Crystal record: TiPtCuAu (I-4m2)

This crystal was modelled from TiPtPdAu (I-4m2) by replacing Pd by Cu.

Method
Structure relaxed by r2SCAN in the program VASP. Also run on that structure: OFR2 (VASP). Relaxed separately: PBEsol (Quantum ESPRESSO) and the machine-learned potential SevenNet-l3i5.

Computing times, on virtual CPUs of a shared Intel Xeon server
Method | k-points | One run
r2SCAN (VASP) | 13×13×13 | not given
r2SCAN (GPAW) | 13×13×13 | 7.1 min on 8 CPUs
PBEsol (Quantum ESPRESSO) | 13×13×13 | not given
OFR2 (VASP) | 13×13×13 | not given
LAK (VASP) | 13×13×13 | not given
RPA@PBEsol (VASP) | n/a | not given
SevenNet-l3i5 | n/a | under 1 s on 1 CPU
One run is the wall time to compute the 4-atom cell from scratch, at fixed geometry with those k-points, plus any analysis of its bands, orbitals and charges, which differs between methods. The RPA's time for a cell covers about twenty starts of its program, on the primitive cell and several k-meshes, which count as one run.

r2SCAN tends to overstate a metal's moments. OFR2 is an orbital-free form of r2SCAN, made for metals, which takes the density's Laplacian in place of the kinetic energy density. The density of states is a broadened average over interpolated bands, and can be 20% or more from the value at the Fermi level itself. The spins were started parallel, and another order may lie lower.

Properties
Property | r2SCAN | PBEsol | SevenNet-l3i5 | OFR2
Formation energy (eV/atom) | −0.479 | −0.465 | −0.478 | n/a
Spin moment per atom (μB) | 0.15 | 0.08 | n/a | 0.12
Volume per atom (Å³) | 14.93 | 14.56 | 15.22 | n/a
Bulk modulus (GPa) | n/a | n/a | 162 | n/a
Density of states within 0.4 eV of E_F (states/eV per atom) | 0.60 | 0.73 | n/a | 0.66

It has no band gap in r2SCAN.

Stability
At 0 K, SevenNet-l3i5 finds no imaginary vibration in a supercell of 32 atoms. The RPA's numerical error is about 5 meV per atom in a crystal with a clear gap and 15 in one without, or at times three times that, so it doesn't resolve smaller differences. In RPA@PBEsol (VASP), at the r2SCAN geometry and so with some strain energy, this crystal's formation energy from the elements is −0.469 eV/atom.

Structure
The crystal is tetragonal (I-4m2). Its primitive cell in extended XYZ format, in Å:
4
Lattice="-1.9315 1.9315 4.002 1.9315 -1.9315 4.002 1.9315 1.9315 -4.002" pbc="T T T"
Ti 0 0 0
Cu 1.931 0 2.001
Pt 0 1.931 2.001
Au 0 0 4.002